Crystal record: CsGeSbCl6 (P312)

This crystal was derived from CsGeSbBr6 (P312) by replacing Br by Cl.

Method
Structure relaxed by r2SCAN in our DFT code. Also run on that structure: the hybrid HSE06 (our DFT code). Relaxed separately: PBEsol (our DFT code).

Computing times, on virtual CPUs of a shared AMD EPYC server
Method | k-points | One run
r2SCAN (our DFT code) | 4×4×3 | 34 s on 1 CPU
PBEsol (our DFT code) | 4×4×3 | 24 s on 1 CPU
mTASK (VASP) | 4×4×3 | not given
HSE06 (our DFT code) | 2×2×2 | 30 s on 1 CPU
r2SCAN0 (our DFT code) | 2×2×2 | 44 s on 1 CPU
One run is the wall time to compute the 9-atom cell from scratch, at fixed geometry with those k-points, plus any analysis of its bands, orbitals and charges, which differs between methods.

A machine-learned potential finds that this structure, once disturbed, distorts and gains at least 22 meV per atom. Spin-orbit coupling is left out of the properties listed below, though the crystal holds Sb.

Structure
The crystal is trigonal (P312). Its primitive cell in fractional coordinates:
a, b, c = 6.919, 6.919, 7.828 Å; α, β, γ = 90°, 90°, 120°
Ge 0.3333 0.6667 0.5
Cl 0.9988 0.3714 0.3023
Cl 0.6286 0.6275 0.3023
Cl 0.3725 0.0012 0.3023
Cl 0.6286 0.0012 0.6977
Cl 0.3725 0.3714 0.6977
Cl 0.9988 0.6275 0.6977
Sb 0.6667 0.3333 0.5
Cs 0 0 0

Cs has 6 Cl at 3.50 Å; Ge has 6 Cl at 2.68 Å; Sb has 6 Cl at 2.67 Å.

Stability
At 0 K, r2SCAN finds it unstable, with imaginary vibration at the zone centre (down to 117i cm⁻¹).

Properties
Band gap (eV): r2SCAN gives 3.38, HSE06 gives 3.93, PBEsol gives 2.97
Formation energy (eV/atom): r2SCAN gives −1.246, PBEsol gives −1.170
Volume per atom (Å³): r2SCAN gives 36.06, PBEsol gives 34.90
Bulk modulus (GPa): PBEsol gives 14
Harmonic-mean electron mass (m_e): r2SCAN gives 0.884, PBEsol gives 0.812
Long-wavelength refractive index: r2SCAN gives 1.78, PBEsol gives 1.84

In r2SCAN the gap is nearly direct; the valence edge is mainly Cl p; the conduction edge is mainly Sb p and Ge p. Local-orbital vdW-DF-C09 in the program SIESTA has no result, as it relaxes the parent to another structure.